Relaxed structures: HfSi5C5Sn

Hydrostatic pressure was applied to HfSi5C5Sn. The atoms and the lattice relaxed at each pressure.

HfSi5C5Sn (P3m1), at 5 GPa, relaxed in PBEsol (VASP):
{"group": "P3m1", "cell": {"a": 3.121, "c": 17.837}, "sites": [["C", "1a", 0, 0, 0.3926], ["C", "1b", "1/3", "2/3", 0.0797], ["C", "1b", "1/3", "2/3", 0.6691], ["C", "1c", "2/3", "1/3", 0.218], ["C", "1c", "2/3", "1/3", 0.53], ["Hf", "1a", 0, 0, 0.8874], ["Si", "1a", 0, 0, 0.0435], ["Si", "1a", 0, 0, 0.4951], ["Si", "1b", "1/3", "2/3", 0.1841], ["Si", "1b", "1/3", "2/3", 0.7734], ["Si", "1c", "2/3", "1/3", 0.6346], ["Sn", "1c", "2/3", "1/3", 0.3388]]}

HfSi5C5Sn (P3m1), at 10 GPa, relaxed in PBEsol (VASP):
{"group": "P3m1", "cell": {"a": 3.093, "c": 17.704}, "sites": [["C", "1a", 0, 0, 0.3928], ["C", "1b", "1/3", "2/3", 0.0792], ["C", "1b", "1/3", "2/3", 0.6695], ["C", "1c", "2/3", "1/3", 0.2177], ["C", "1c", "2/3", "1/3", 0.5303], ["Hf", "1a", 0, 0, 0.8878], ["Si", "1a", 0, 0, 0.0429], ["Si", "1a", 0, 0, 0.4954], ["Si", "1b", "1/3", "2/3", 0.1836], ["Si", "1b", "1/3", "2/3", 0.7739], ["Si", "1c", "2/3", "1/3", 0.635], ["Sn", "1c", "2/3", "1/3", 0.3383]]}

HfSi5C5Sn (P3m1), at 15 GPa, relaxed in PBEsol (VASP):
{"group": "P3m1", "cell": {"a": 3.067, "c": 17.585}, "sites": [["C", "1a", 0, 0, 0.393], ["C", "1b", "1/3", "2/3", 0.0787], ["C", "1b", "1/3", "2/3", 0.6699], ["C", "1c", "2/3", "1/3", 0.2174], ["C", "1c", "2/3", "1/3", 0.5306], ["Hf", "1a", 0, 0, 0.8882], ["Si", "1a", 0, 0, 0.0422], ["Si", "1a", 0, 0, 0.4957], ["Si", "1b", "1/3", "2/3", 0.1831], ["Si", "1b", "1/3", "2/3", 0.7744], ["Si", "1c", "2/3", "1/3", 0.6354], ["Sn", "1c", "2/3", "1/3", 0.3377]]}
